Relaxed structures: CrSi2

In CrSi2, one Si atom in 18 was replaced by P or Sn. All runs used one cell of 27 atoms, in which the atoms and the lattice relaxed.

P substituting for Si in CrSi2 (P6422), 1 in 18, spin-polarized, relaxed in r2SCAN (VASP):
27
Lattice="-6.5501 3.7796 0.0197 0.0018 7.5624 0.0197 2.1923 -3.7971 -6.3371" pbc="T T T"
Si -3.259 0.611 -6.309
Si 1.142 3.133 -6.309
Cr -3.246 5.642 -6.302
Cr -1.086 5.599 -4.289
Si 1.087 -0.65 -4.235
Si -1.089 0.608 -4.195
Cr -3.255 1.872 -4.204
Cr 1.093 1.874 -4.209
Si -1.083 3.128 -4.197
Si -3.271 4.384 -4.19
Si 1.125 4.384 -4.209
Si -3.236 6.901 -4.174
Si -0.01 1.25 -2.089
Si -2.181 2.546 -2.095
Cr -4.371 3.773 -2.095
Cr 0.005 3.791 -2.1
Si -2.18 5.072 -2.111
Si -4.378 6.301 -2.094
Si -0.007 6.299 -2.109
Si -4.371 8.824 -2.088
Cr -2.233 7.586 -1.995
Cr -1.079 1.898 0.007
Si -3.257 3.186 0.005
Si -1.089 4.418 0.005
Cr -3.276 5.693 0.018
Si -5.467 6.925 0.026
P -3.293 8.181 0.026

P substituting for Si in CrSi2 (P6422), 1 in 18, spin-polarized, relaxed in PBE (VASP):
27
Lattice="-6.6067 3.8118 0.0105 0.0022 7.6275 0.0105 2.2066 -3.8219 -6.3714" pbc="T T T"
Si -3.293 0.625 -6.355
Si 1.144 3.165 -6.353
Cr -3.272 5.699 -6.352
Si 1.092 -0.647 -4.259
Cr -1.106 5.662 -4.309
Si -1.103 0.625 -4.226
Cr -3.285 1.893 -4.239
Cr 1.099 1.895 -4.236
Si -1.097 3.165 -4.226
Si -3.301 4.429 -4.227
Si 1.125 4.431 -4.24
Si -3.276 6.971 -4.218
Si -0.009 1.261 -2.105
Si -2.202 2.562 -2.114
Cr -4.411 3.807 -2.118
Cr 0.004 3.827 -2.115
Si -2.201 5.108 -2.125
Si -4.414 6.357 -2.117
Si -0.003 6.351 -2.127
Si -4.407 8.898 -2.117
Cr -2.249 7.641 -2.034
Cr -1.095 1.91 0.004
Si -3.289 3.211 -0.001
Si -1.098 4.454 0.001
Cr -3.3 5.747 0.008
Si -5.512 6.986 0.014
P -3.31 8.257 0.014

Sn substituting for Si in CrSi2 (P6422), 1 in 18, relaxed in r2SCAN (VASP):
27
Lattice="-6.6261 3.8306 0.0138 -0.0043 7.6537 0.0138 2.2168 -3.8396 -6.3919" pbc="T T T"
Si -1.089 -0.566 -6.373
Si -3.3 0.625 -6.376
Cr -1.099 1.839 -6.373
Si 1.116 -0.638 -4.257
Si 1.094 4.442 -4.276
Si -1.08 0.615 -4.242
Cr -3.309 1.913 -4.244
Cr 1.114 1.909 -4.249
Si -3.305 4.456 -4.246
Cr -1.094 5.772 -4.187
Si -3.319 7.013 -4.23
Si -1.105 3.117 -4.15
Cr -2.172 7.639 -2.168
Si -4.477 8.957 -2.205
Si 0.012 1.274 -2.126
Si -2.226 2.546 -2.092
Cr -4.409 3.829 -2.119
Cr 0.004 3.82 -2.125
Si -2.21 5.092 -2.125
Si -4.417 6.382 -2.109
Si -0.005 6.4 -2.126
Cr -1.049 1.947 0.005
Si -1.106 4.472 0.007
Si -5.603 6.973 0.018
Si -1.032 6.982 0.004
Sn -3.331 8.285 0.018
Cr -5.58 9.602 0.018

Sn substituting for Si in CrSi2 (P6422), 1 in 18, relaxed in PBE (VASP):
27
Lattice="-6.6862 3.8659 0.0142 -0.0049 7.7233 0.0142 2.2372 -3.8749 -6.4353" pbc="T T T"
Si -1.1 -0.572 -6.415
Si -3.329 0.631 -6.418
Cr -1.108 1.854 -6.417
Si 1.126 -0.643 -4.286
Si -1.089 0.621 -4.271
Cr -3.338 1.93 -4.271
Cr 1.124 1.926 -4.278
Si -3.336 4.497 -4.275
Si 1.103 4.482 -4.306
Si -3.349 7.077 -4.257
Si -1.115 3.142 -4.178
Cr -1.104 5.827 -4.213
Cr -2.19 7.708 -2.184
Si -4.52 9.04 -2.219
Si 0.013 1.285 -2.14
Si -2.247 2.568 -2.105
Cr -4.449 3.864 -2.133
Cr 0.005 3.855 -2.14
Si -2.23 5.139 -2.14
Si -4.457 6.44 -2.122
Si -0.005 6.458 -2.141
Cr -1.056 1.965 0.005
Si -1.116 4.513 0.006
Si -5.655 7.037 0.019
Si -1.043 7.045 0.003
Sn -3.36 8.361 0.019
Cr -5.633 9.69 0.019
